Relaxed structures: ZrVN2

The amount of Nb in ZrVN2 was varied, by putting it in place of one Zr atom (site 1 of 3) in cells of 48 and 24 atoms. In each cell the atoms and the lattice relaxed.

ZrVN2 (P3m1), relaxed in PBEsol (our DFT code):
{"group": "P3m1", "cell": {"a": 3.084, "c": 14.717}, "sites": [["N", "1a", 0, 0, 0.0027], ["N", "1a", 0, 0, 0.4867], ["N", "1b", "1/3", "2/3", 0.1875], ["N", "1b", "1/3", "2/3", 0.6676], ["N", "1c", "2/3", "1/3", 0.3368], ["N", "1c", "2/3", "1/3", 0.8196], ["V", "1a", 0, 0, 0.2649], ["V", "1a", 0, 0, 0.7431], ["V", "1b", "1/3", "2/3", 0.4074], ["Zr", "1b", "1/3", "2/3", 0.9106], ["Zr", "1c", "2/3", "1/3", 0.0947], ["Zr", "1c", "2/3", "1/3", 0.5784]]}

ZrVN2 (P3m1), relaxed in WC (Quantum ESPRESSO):
{"group": "P3m1", "cell": {"a": 3.086, "c": 14.815}, "sites": [["N", "1a", 0, 0, 0.0027], ["N", "1a", 0, 0, 0.486], ["N", "1b", "1/3", "2/3", 0.1878], ["N", "1b", "1/3", "2/3", 0.668], ["N", "1c", "2/3", "1/3", 0.3367], ["N", "1c", "2/3", "1/3", 0.819], ["V", "1a", 0, 0, 0.2619], ["V", "1a", 0, 0, 0.7446], ["V", "1b", "1/3", "2/3", 0.4103], ["Zr", "1b", "1/3", "2/3", 0.9101], ["Zr", "1c", "2/3", "1/3", 0.0952], ["Zr", "1c", "2/3", "1/3", 0.5777]]}

ZrVN2 (P3m1), relaxed in r2SCAN+D3(BJ) (our DFT code):
{"group": "P3m1", "cell": {"a": 3.114, "c": 14.661}, "sites": [["N", "1a", 0, 0, 0.0032], ["N", "1a", 0, 0, 0.4887], ["N", "1b", "1/3", "2/3", 0.1853], ["N", "1b", "1/3", "2/3", 0.6664], ["N", "1c", "2/3", "1/3", 0.3367], ["N", "1c", "2/3", "1/3", 0.8211], ["V", "1a", 0, 0, 0.2705], ["V", "1a", 0, 0, 0.7412], ["V", "1b", "1/3", "2/3", 0.4023], ["Zr", "1b", "1/3", "2/3", 0.9111], ["Zr", "1c", "2/3", "1/3", 0.0945], ["Zr", "1c", "2/3", "1/3", 0.5791]]}

ZrVN2 (P3m1), relaxed in MS0 (VASP):
{"group": "P3m1", "cell": {"a": 3.137, "c": 14.646}, "sites": [["N", "1a", 0, 0, 0.0034], ["N", "1a", 0, 0, 0.489], ["N", "1b", "1/3", "2/3", 0.1848], ["N", "1b", "1/3", "2/3", 0.6654], ["N", "1c", "2/3", "1/3", 0.3366], ["N", "1c", "2/3", "1/3", 0.8216], ["V", "1a", 0, 0, 0.2715], ["V", "1a", 0, 0, 0.7418], ["V", "1b", "1/3", "2/3", 0.4013], ["Zr", "1b", "1/3", "2/3", 0.9106], ["Zr", "1c", "2/3", "1/3", 0.0949], ["Zr", "1c", "2/3", "1/3", 0.5791]]}

ZrVN2 (P3m1), relaxed in HSE06 (our DFT code):
{"group": "P3m1", "cell": {"a": 3.13, "c": 14.483}, "sites": [["N", "1a", 0, 0, 0.0035], ["N", "1a", 0, 0, 0.4888], ["N", "1b", "1/3", "2/3", 0.1851], ["N", "1b", "1/3", "2/3", 0.6648], ["N", "1c", "2/3", "1/3", 0.3364], ["N", "1c", "2/3", "1/3", 0.8217], ["V", "1a", 0, 0, 0.276], ["V", "1a", 0, 0, 0.7417], ["V", "1b", "1/3", "2/3", 0.3977], ["Zr", "1b", "1/3", "2/3", 0.9097], ["Zr", "1c", "2/3", "1/3", 0.0953], ["Zr", "1c", "2/3", "1/3", 0.5792]]}

ZrVN2 (P3m1), relaxed in LDA (SIESTA):
{"group": "P3m1", "cell": {"a": 3.065, "c": 14.707}, "sites": [["N", "1a", 0, 0, 0.0026], ["N", "1a", 0, 0, 0.4861], ["N", "1b", "1/3", "2/3", 0.1877], ["N", "1b", "1/3", "2/3", 0.668], ["N", "1c", "2/3", "1/3", 0.3366], ["N", "1c", "2/3", "1/3", 0.8192], ["V", "1a", 0, 0, 0.2617], ["V", "1a", 0, 0, 0.7447], ["V", "1b", "1/3", "2/3", 0.4104], ["Zr", "1b", "1/3", "2/3", 0.9101], ["Zr", "1c", "2/3", "1/3", 0.0952], ["Zr", "1c", "2/3", "1/3", 0.5778]]}

Nb substituting for Zr (site 1 of 3) in ZrVN2 (P3m1), 16.7% Nb, relaxed in r2SCAN (our DFT code):
24
Lattice="3.1132 0 0 -1.5566 2.6961 0 0 0 29.3715" pbc="T T T"
N 0 0 0.089
Nb 1.557 0.899 1.341
N 0 1.797 2.64
V 0 0 3.912
N 1.557 0.899 4.871
V 0 1.797 5.867
N 0 0 7.13
Zr 1.557 0.899 8.469
N 0 1.797 9.756
V 0 0 10.861
N 1.557 0.899 12.04
Zr 0 1.797 13.373
N 0 0 14.73
Zr 1.557 0.899 16.075
N 0 1.797 17.419
V 0 0 18.675
N 1.557 0.899 19.657
V 0 1.797 20.623
N 0 0 21.905
Zr 1.557 0.899 23.239
N 0 1.797 24.523
V 0 0 25.619
N 1.557 0.899 26.817
Zr 0 1.797 28.139

Nb substituting for Zr (site 1 of 3) in ZrVN2 (P3m1), 16.7% Nb, relaxed in PBEsol (our DFT code):
24
Lattice="3.0642 0 0 -1.5321 2.6537 0 0 0 29.4786" pbc="T T T"
N 0 0 0.116
Nb 1.532 0.885 1.391
N 0 1.769 2.695
V 0 0 3.818
N 1.532 0.885 4.882
V 0 1.769 5.98
N 0 0 7.109
Zr 1.532 0.885 8.475
N 0 1.769 9.804
V 0 0 10.935
N 1.532 0.885 12.046
Zr 0 1.769 13.395
N 0 0 14.767
Zr 1.532 0.885 16.14
N 0 1.769 17.508
V 0 0 18.59
N 1.532 0.885 19.725
V 0 1.769 20.841
N 0 0 21.946
Zr 1.532 0.885 23.299
N 0 1.769 24.642
V 0 0 25.778
N 1.532 0.885 26.892
Zr 0 1.769 28.23

Nb substituting for Zr (site 1 of 3) in ZrVN2 (P3m1), 16.7% Nb, relaxed in WC (Quantum ESPRESSO):
24
Lattice="3.0715 0 0 -1.5357 2.66 0 0 0 29.5881" pbc="T T T"
N 0 0 0.12
Nb 1.536 0.887 1.4
N 0 1.773 2.708
V 0 0 3.825
N 1.536 0.887 4.9
V 0 1.773 6.006
N 0 0 7.129
Zr 1.536 0.887 8.503
N 0 1.773 9.846
V 0 0 10.978
N 1.536 0.887 12.087
Zr 0 1.773 13.447
N 0 0 14.824
Zr 1.536 0.887 16.202
N 0 1.773 17.582
V 0 0 18.669
N 1.536 0.887 19.798
V 0 1.773 20.911
N 0 0 22.02
Zr 1.536 0.887 23.384
N 0 1.773 24.737
V 0 0 25.87
N 1.536 0.887 26.985
Zr 0 1.773 28.333

Nb substituting for Zr (site 1 of 3) in ZrVN2 (P3m1), 16.7% Nb, relaxed in r2SCAN+D3(BJ) (our DFT code):
24
Lattice="3.0991 0 0 -1.5495 2.6839 0 0 0 29.2714" pbc="T T T"
N 0 0 0.09
Nb 1.55 0.895 1.341
N 0 1.789 2.639
V 0 0 3.89
N 1.55 0.895 4.854
V 0 1.789 5.852
N 0 0 7.097
Zr 1.55 0.895 8.437
N 0 1.789 9.724
V 0 0 10.822
N 1.55 0.895 11.994
Zr 0 1.789 13.327
N 0 0 14.679
Zr 1.55 0.895 16.021
N 0 1.789 17.368
V 0 0 18.605
N 1.55 0.895 19.592
V 0 1.789 20.562
N 0 0 21.825
Zr 1.55 0.895 23.16
N 0 1.789 24.444
V 0 0 25.534
N 1.55 0.895 26.722
Zr 0 1.789 28.043

Nb substituting for Zr (site 1 of 3) in ZrVN2 (P3m1), 16.7% Nb, relaxed in MS0 (VASP):
24
Lattice="3.1188 0 0 -1.5594 2.701 0 0 0 29.2786" pbc="T T T"
N 0 0 0.092
Nb 1.559 0.9 1.341
N 0 1.801 2.639
V 0 0 3.894
N 1.559 0.9 4.855
V 0 1.801 5.834
N 0 0 7.103
Zr 1.559 0.9 8.439
N 0 1.801 9.714
V 0 0 10.831
N 1.559 0.9 12.004
Zr 0 1.801 13.327
N 0 0 14.684
Zr 1.559 0.9 16.027
N 0 1.801 17.365
V 0 0 18.624
N 1.559 0.9 19.594
V 0 1.801 20.554
N 0 0 21.836
Zr 1.559 0.9 23.17
N 0 1.801 24.439
V 0 0 25.546
N 1.559 0.9 26.74
Zr 0 1.801 28.055

Nb substituting for Zr (site 1 of 3) in ZrVN2 (P3m1), 16.7% Nb, relaxed in HSE06 (our DFT code):
24
Lattice="3.1122 0 0 -1.5561 2.6953 0 0 0 28.9407" pbc="T T T"
N 0 0 0.095
Nb 1.556 0.898 1.325
N 0 1.797 2.625
V 0 0 3.914
N 1.556 0.898 4.814
V 0 1.797 5.714
N 0 0 7.028
Zr 1.556 0.898 8.344
N 0 1.797 9.596
V 0 0 10.703
N 1.556 0.898 11.871
Zr 0 1.797 13.16
N 0 0 14.518
Zr 1.556 0.898 15.85
N 0 1.797 17.163
V 0 0 18.478
N 1.556 0.898 19.359
V 0 1.797 20.259
N 0 0 21.569
Zr 1.556 0.898 22.897
N 0 1.797 24.146
V 0 0 25.231
N 1.556 0.898 26.427
Zr 0 1.797 27.735

Nb substituting for Zr (site 1 of 3) in ZrVN2 (P3m1), 16.7% Nb, relaxed in LDA (SIESTA):
24
Lattice="3.0522 0 0 -1.5261 2.6433 0 0 0 29.3699" pbc="T T T"
N 0 0 0.115
Nb 1.526 0.881 1.386
N 0 1.762 2.689
V 0 0 3.806
N 1.526 0.881 4.866
V 0 1.762 5.958
N 0 0 7.079
Zr 1.526 0.881 8.444
N 0 1.762 9.772
V 0 0 10.896
N 1.526 0.881 11.999
Zr 0 1.762 13.349
N 0 0 14.715
Zr 1.526 0.881 16.082
N 0 1.762 17.445
V 0 0 18.516
N 1.526 0.881 19.65
V 0 1.762 20.767
N 0 0 21.859
Zr 1.526 0.881 23.21
N 0 1.762 24.552
V 0 0 25.684
N 1.526 0.881 26.788
Zr 0 1.762 28.125
